Relaxed structures: Zr5Si4

In Zr5Si4, one Si atom in 16 (13-fold site) was replaced by Ge, As or In. All runs used one cell of 36 atoms, in which the atoms and the lattice relaxed.

Zr5Si4 (P63/mcm), relaxed in HSE06:
{"group": "P6_3/mcm", "cell": {"a": 8.193, "c": 5.63}, "sites": [["Si", "2b", 0, 0, 0], ["Si", "6g", 0, 0.3929, 0.75], ["Zr", "4d", "1/3", "2/3", 0], ["Zr", "6g", 0, 0.2697, 0.25]]}

Ge substituting for Si (13-fold site) in Zr5Si4 (P63/mcm), 1 in 16, relaxed in r2SCAN:
{"group": "Amm2", "cell": {"a": 11.305, "b": 14.259, "c": 8.229}, "sites": [["Ge", "2b", 0.5, 0, 0.6083], ["Si", "2a", 0, 0, 0.6076], ["Si", "4c", 0.1245, 0, 0.0005], ["Si", "4c", 0.2498, 0, 0.3923], ["Si", "4c", 0.3739, 0, 0.999], ["Si", "4d", 0, 0.1963, 0.1964], ["Si", "4e", 0.5, 0.1965, 0.1966], ["Si", "8f", 0.2502, 0.1962, 0.8035], ["Zr", "2a", 0, 0, 0.2704], ["Zr", "2b", 0.5, 0, 0.2672], ["Zr", "4c", 0.2479, 0, 0.7301], ["Zr", "4d", 0, 0.1351, 0.8652], ["Zr", "4e", 0.5, 0.1354, 0.8669], ["Zr", "8f", 0.125, 0.1668, 0.5001], ["Zr", "8f", 0.2497, 0.135, 0.135], ["Zr", "8f", 0.3746, 0.1675, 0.4995]]}

Ge substituting for Si (13-fold site) in Zr5Si4 (P63/mcm), 1 in 16, relaxed in PBEsol:
{"group": "Amm2", "cell": {"a": 11.193, "b": 14.134, "c": 8.157}, "sites": [["Ge", "2b", 0.5, 0, 0.6097], ["Si", "2a", 0, 0, 0.6091], ["Si", "4c", 0.1246, 0, 0.0005], ["Si", "4c", 0.2499, 0, 0.3908], ["Si", "4c", 0.374, 0, 0.999], ["Si", "4d", 0, 0.1956, 0.1956], ["Si", "4e", 0.5, 0.1958, 0.1959], ["Si", "8f", 0.2502, 0.1955, 0.8043], ["Zr", "2a", 0, 0, 0.2715], ["Zr", "2b", 0.5, 0, 0.2685], ["Zr", "4c", 0.2481, 0, 0.729], ["Zr", "4d", 0, 0.1356, 0.8646], ["Zr", "4e", 0.5, 0.136, 0.8663], ["Zr", "8f", 0.1249, 0.1668, 0.5], ["Zr", "8f", 0.2497, 0.1356, 0.1356], ["Zr", "8f", 0.3746, 0.1674, 0.4995]]}

Ge substituting for Si (13-fold site) in Zr5Si4 (P63/mcm), 1 in 16, relaxed in HSE06:
{"group": "Amm2", "cell": {"a": 11.269, "b": 14.205, "c": 8.197}, "sites": [["Ge", "2b", 0.5, 0, 0.608], ["Si", "2a", 0, 0, 0.6073], ["Si", "4c", 0.1245, 0, 0.0005], ["Si", "4c", 0.2499, 0, 0.3926], ["Si", "4c", 0.374, 0, 0.9989], ["Si", "4d", 0, 0.1965, 0.1966], ["Si", "4e", 0.5, 0.1967, 0.1968], ["Si", "8f", 0.2502, 0.1964, 0.8034], ["Zr", "2a", 0, 0, 0.2702], ["Zr", "2b", 0.5, 0, 0.267], ["Zr", "4c", 0.2479, 0, 0.7303], ["Zr", "4d", 0, 0.135, 0.8653], ["Zr", "4e", 0.5, 0.1354, 0.867], ["Zr", "8f", 0.1249, 0.1668, 0.5001], ["Zr", "8f", 0.2496, 0.1349, 0.1349], ["Zr", "8f", 0.3746, 0.1675, 0.4995]]}

As substituting for Si (13-fold site) in Zr5Si4 (P63/mcm), 1 in 16, relaxed in r2SCAN:
{"group": "Amm2", "cell": {"a": 11.285, "b": 14.25, "c": 8.231}, "sites": [["As", "2a", 0, 0, 0.6059], ["Si", "2b", 0.5, 0, 0.6072], ["Si", "4c", 0.1264, 0, 0.0002], ["Si", "4c", 0.2533, 0, 0.3912], ["Si", "4c", 0.3737, 0, 0.0003], ["Si", "4d", 0, 0.1969, 0.1966], ["Si", "4e", 0.5, 0.1966, 0.1969], ["Si", "8f", 0.2497, 0.1962, 0.8038], ["Zr", "2a", 0, 0, 0.2679], ["Zr", "2b", 0.5, 0, 0.2696], ["Zr", "4c", 0.2507, 0, 0.7292], ["Zr", "4d", 0, 0.135, 0.8667], ["Zr", "4e", 0.5, 0.1345, 0.8657], ["Zr", "8f", 0.1254, 0.1671, 0.4992], ["Zr", "8f", 0.2498, 0.1355, 0.1356], ["Zr", "8f", 0.3748, 0.1669, 0.5004]]}

As substituting for Si (13-fold site) in Zr5Si4 (P63/mcm), 1 in 16, relaxed in PBEsol:
{"group": "Amm2", "cell": {"a": 11.176, "b": 14.122, "c": 8.158}, "sites": [["As", "2a", 0, 0, 0.607], ["Si", "2b", 0.5, 0, 0.6088], ["Si", "4c", 0.1261, 0, 0.0004], ["Si", "4c", 0.2529, 0, 0.3899], ["Si", "4c", 0.3738, 0, 0.0003], ["Si", "4d", 0, 0.1961, 0.1958], ["Si", "4e", 0.5, 0.1958, 0.1961], ["Si", "8f", 0.25, 0.1955, 0.8046], ["Zr", "2a", 0, 0, 0.2694], ["Zr", "2b", 0.5, 0, 0.2706], ["Zr", "4c", 0.2503, 0, 0.7283], ["Zr", "4d", 0, 0.1355, 0.8656], ["Zr", "4e", 0.5, 0.135, 0.8652], ["Zr", "8f", 0.1254, 0.167, 0.4992], ["Zr", "8f", 0.2497, 0.1361, 0.136], ["Zr", "8f", 0.3748, 0.1669, 0.5004]]}

As substituting for Si (13-fold site) in Zr5Si4 (P63/mcm), 1 in 16, relaxed in HSE06:
{"group": "Amm2", "cell": {"a": 11.246, "b": 14.195, "c": 8.199}, "sites": [["As", "2a", 0, 0, 0.6056], ["Si", "2b", 0.5, 0, 0.6069], ["Si", "4c", 0.1261, 0, 0.0002], ["Si", "4c", 0.2532, 0, 0.3915], ["Si", "4c", 0.3737, 0, 0.0003], ["Si", "4d", 0, 0.197, 0.1968], ["Si", "4e", 0.5, 0.1967, 0.197], ["Si", "8f", 0.2499, 0.1963, 0.8037], ["Zr", "2a", 0, 0, 0.268], ["Zr", "2b", 0.5, 0, 0.2695], ["Zr", "4c", 0.2504, 0, 0.7294], ["Zr", "4d", 0, 0.135, 0.8665], ["Zr", "4e", 0.5, 0.1344, 0.8658], ["Zr", "8f", 0.1253, 0.1671, 0.4993], ["Zr", "8f", 0.2497, 0.1354, 0.1354], ["Zr", "8f", 0.3748, 0.1669, 0.5004]]}

In substituting for Si (13-fold site) in Zr5Si4 (P63/mcm), 1 in 16, relaxed in r2SCAN:
{"group": "Amm2", "cell": {"a": 11.352, "b": 14.353, "c": 8.237}, "sites": [["In", "2b", 0.5, 0, 0.6148], ["Si", "2a", 0, 0, 0.6081], ["Si", "4c", 0.1199, 0, 0.002], ["Si", "4c", 0.2549, 0, 0.3931], ["Si", "4c", 0.3731, 0, 0.9924], ["Si", "4d", 0, 0.1961, 0.1959], ["Si", "4e", 0.5, 0.1961, 0.1986], ["Si", "8f", 0.2493, 0.1963, 0.8029], ["Zr", "2a", 0, 0, 0.2729], ["Zr", "2b", 0.5, 0, 0.2579], ["Zr", "4c", 0.2403, 0, 0.7317], ["Zr", "4d", 0, 0.1365, 0.8646], ["Zr", "4e", 0.5, 0.1394, 0.876], ["Zr", "8f", 0.1241, 0.1669, 0.4996], ["Zr", "8f", 0.248, 0.134, 0.1334], ["Zr", "8f", 0.3729, 0.1712, 0.4985]]}

In substituting for Si (13-fold site) in Zr5Si4 (P63/mcm), 1 in 16, relaxed in PBEsol:
{"group": "Amm2", "cell": {"a": 11.234, "b": 14.226, "c": 8.167}, "sites": [["In", "2b", 0.5, 0, 0.6166], ["Si", "2a", 0, 0, 0.6093], ["Si", "4c", 0.1208, 0, 0.002], ["Si", "4c", 0.2541, 0, 0.3914], ["Si", "4c", 0.3731, 0, 0.9924], ["Si", "4d", 0, 0.1954, 0.1951], ["Si", "4e", 0.5, 0.1956, 0.1983], ["Si", "8f", 0.2495, 0.1954, 0.8036], ["Zr", "2a", 0, 0, 0.2738], ["Zr", "2b", 0.5, 0, 0.2594], ["Zr", "4c", 0.2405, 0, 0.7299], ["Zr", "4d", 0, 0.1367, 0.864], ["Zr", "4e", 0.5, 0.14, 0.8758], ["Zr", "8f", 0.1242, 0.167, 0.4996], ["Zr", "8f", 0.2483, 0.1347, 0.1341], ["Zr", "8f", 0.3729, 0.171, 0.4985]]}

In substituting for Si (13-fold site) in Zr5Si4 (P63/mcm), 1 in 16, relaxed in HSE06:
{"group": "Amm2", "cell": {"a": 11.317, "b": 14.301, "c": 8.207}, "sites": [["In", "2b", 0.5, 0, 0.6143], ["Si", "2a", 0, 0, 0.6077], ["Si", "4c", 0.1203, 0, 0.0019], ["Si", "4c", 0.2547, 0, 0.3934], ["Si", "4c", 0.3729, 0, 0.9925], ["Si", "4d", 0, 0.1963, 0.1962], ["Si", "4e", 0.5, 0.1964, 0.1988], ["Si", "8f", 0.2494, 0.1965, 0.8028], ["Zr", "2a", 0, 0, 0.2723], ["Zr", "2b", 0.5, 0, 0.2576], ["Zr", "4c", 0.2402, 0, 0.7317], ["Zr", "4d", 0, 0.1363, 0.8649], ["Zr", "4e", 0.5, 0.1393, 0.8761], ["Zr", "8f", 0.1242, 0.1669, 0.4997], ["Zr", "8f", 0.248, 0.1341, 0.1334], ["Zr", "8f", 0.3729, 0.1714, 0.4985]]}
